Crystal record: InGa6P3As4 (R3m)

The starting structure is that of GaAs (F-43m), with 1/7 of the Ga replaced by In and 3/7 of the As replaced by P in one ordered arrangement.

How was it computed?
r2SCAN: meta-GGA DFT (VASP), gave the structure
HSE06: hybrid DFT (VASP), at the r2SCAN geometry
PBEsol: plane-wave DFT (VASP), relaxed for itself

Computing times, on virtual CPUs of a shared Intel Xeon server
Method | k-points | One run
r2SCAN (VASP) | 7×7×7 | 3.6 min on 16 CPUs
PBEsol (VASP) | 7×7×7 | 4 min on 4 CPUs
r2SCAN+rVV10 (VASP) | 7×7×7 | 38 min on 6 CPUs
HSE06 (VASP) | 4×4×4 | 43 min on 16 CPUs
One run is the wall time to compute the 14-atom cell from scratch, at fixed geometry with those k-points, plus any analysis of its bands, orbitals and charges, which differs between methods.

The formation energy's elemental references include orthorhombic P.

What does the calculation predict?
Method | Band gap (eV) | Formation energy (eV/atom) | Volume per atom (Å³) | Harmonic-mean electron mass (m_e)
r2SCAN | 1.07 | −0.449 | 22.42 | 0.101
HSE06 | 1.53 | n/a | n/a | n/a
PBEsol | 0.60 | −0.311 | 22.29 | 0.049

In r2SCAN the gap is direct; the valence edge is mainly As p and P p.

What is known of its stability?
At 0 K, the machine-learned potential PET-OMAD-S+D3(BJ) finds no imaginary vibration in a supercell of 56 atoms.

Where are the atoms?
The crystal is trigonal (R3m). Its primitive cell in POSCAR format:
InGa6P3As4
1.0
3.9865 0 0
1.9932 -3.4524 0
-1.9932 1.1508 -22.8088
P Ga As In
3 6 4 1
Direct
0.9645 0.9645 0.8936
0.1091 0.1091 0.3273
0.6766 0.6766 0.0297
0.9991 0.9991 0.9973
0.2871 0.2871 0.8614
0.5725 0.5725 0.7176
0.858 0.858 0.574
0.1434 0.1434 0.4303
0.7111 0.7111 0.1333
0.2513 0.2513 0.7538
0.5367 0.5367 0.6102
0.8222 0.8222 0.4666
0.3899 0.3899 0.1698
0.4284 0.4284 0.2852